Computed properties of Ta2W2C3Si (C2/m)

The starting structure is that of TaC (Fm-3m), with 1/4 of the C replaced by Si and 1/2 of the Ta replaced by W in one ordered arrangement.

Our DFT code relaxed the cell in PBEsol, with our DFT code's soft PAW datasets, plane waves to 420 eV, Gaussian smearing of 0.1 eV. That geometry also served for the hybrid HSE06 (our DFT code). A copy was also relaxed with the machine-learned potential PET-MAD-S 1.6.

Computing times, on virtual CPUs of a shared AMD EPYC server
Method | k-points | One run
PBEsol (our DFT code) | 13×13×7 | 77 s on 1 CPU
TM (VASP) | 13×13×7 | not given
r2SCAN (GPAW) | 13×13×7 | not given
HSE06 (our DFT code) | 12×12×7 | 44 s on 12 CPUs
HSE12s (our DFT code) | 12×12×7 | 44 s on 12 CPUs
PET-MAD-S 1.6 | n/a | under 1 s on 1 CPU
One run is the wall time to compute the 8-atom cell from scratch, at fixed geometry with those k-points, plus any analysis of its bands, orbitals and charges, which differs between methods.

The formation energy's elemental references include diamond-cubic C. HSE06 tends to make a metal's bands too wide and its moments too large, so a GGA is often nearer to measurement. The density of states is a broadened average over interpolated bands, and can be 20% or more from the value at the Fermi level itself.

Property | PBEsol | HSE06 | PET-MAD-S 1.6
Formation energy (eV/atom) | −0.080 | n/a | −0.080
Volume per atom (Å³) | 12.12 | n/a | 12.17
Bulk modulus (GPa) | 206 | n/a | 258
Density of states at E_F (states/eV per atom) | 0.39 | 0.32 | n/a
Shear modulus (GPa) | 75 | n/a | 99
Debye temperature from elasticity (K) | 342 | n/a | 393
Highest phonon at Γ (cm⁻¹) | 682 | n/a | 669

It has no band gap in PBEsol, and the states at the Fermi level are mainly W d and Ta d. It has none in HSE06 or HSE12s either.

At 0 K, PBEsol finds it unstable, with imaginary vibration at the zone centre (down to 48i cm⁻¹).

data_Ta2W2C3Si
_symmetry_space_group_name_H-M 'C2/m'
_symmetry_Int_Tables_number 12
_cell_length_a 11.291
_cell_length_b 3.07
_cell_length_c 5.643
_cell_angle_alpha 90
_cell_angle_beta 97.48
_cell_angle_gamma 90
loop_
_atom_site_label
_atom_site_fract_x
_atom_site_fract_y
_atom_site_fract_z
C1 0.236 0 0.7528
C2 0 0 0
Si1 0 0.5 0.5
Ta1 0.3688 0 0.0784
W1 0.1612 0 0.3785